Relaxed structures: Cu2ZnSnS4

Biaxial strain was applied to Cu2ZnSnS4 in the (001) plane. Positive strain is tensile. The atoms and the rest of the lattice relaxed, so that the only stress is the imposed one.

Cu2ZnSnS4 (I-4), -1.6% biaxial strain in the (001) plane, relaxed in PBEsol (GPAW):
{"group": "I-4", "cell": {"a": 5.296, "c": 10.988}, "sites": [["Cu", "2a", 0, 0, 0], ["Cu", "2d", 0, 0.5, 0.75], ["S", "8g", 0.2323, 0.7596, 0.8704], ["Sn", "2b", 0, 0, 0.5], ["Zn", "2c", 0, 0.5, 0.25]]}

Cu2ZnSnS4 (I-4), -0.8% biaxial strain in the (001) plane, relaxed in PBEsol (GPAW):
{"group": "I-4", "cell": {"a": 5.339, "c": 10.878}, "sites": [["Cu", "2a", 0, 0, 0], ["Cu", "2d", 0, 0.5, 0.75], ["S", "8g", 0.2327, 0.7594, 0.8703], ["Sn", "2b", 0, 0, 0.5], ["Zn", "2c", 0, 0.5, 0.25]]}

Cu2ZnSnS4 (I-4), +0.8% biaxial strain in the (001) plane, relaxed in PBEsol (GPAW):
{"group": "I-4", "cell": {"a": 5.426, "c": 10.657}, "sites": [["Cu", "2a", 0, 0, 0], ["Cu", "2d", 0, 0.5, 0.75], ["S", "8g", 0.2335, 0.7591, 0.8701], ["Sn", "2b", 0, 0, 0.5], ["Zn", "2c", 0, 0.5, 0.25]]}

Cu2ZnSnS4 (I-4), +1.6% biaxial strain in the (001) plane, relaxed in PBEsol (GPAW):
{"group": "I-4", "cell": {"a": 5.469, "c": 10.545}, "sites": [["Cu", "2a", 0, 0, 0], ["Cu", "2d", 0, 0.5, 0.75], ["S", "8g", 0.2339, 0.7589, 0.87], ["Sn", "2b", 0, 0, 0.5], ["Zn", "2c", 0, 0.5, 0.25]]}

Cu2ZnSnS4 (I-4), +1.6% biaxial strain in the (001) plane, other dimensions held, relaxed in PBEsol (GPAW):
{"group": "I-4", "cell": {"a": 5.469, "c": 10.768}, "sites": [["Cu", "2a", 0, 0, 0], ["Cu", "2d", 0, 0.5, 0.75], ["S", "8g", 0.2341, 0.7585, 0.8703], ["Sn", "2b", 0, 0, 0.5], ["Zn", "2c", 0, 0.5, 0.25]]}
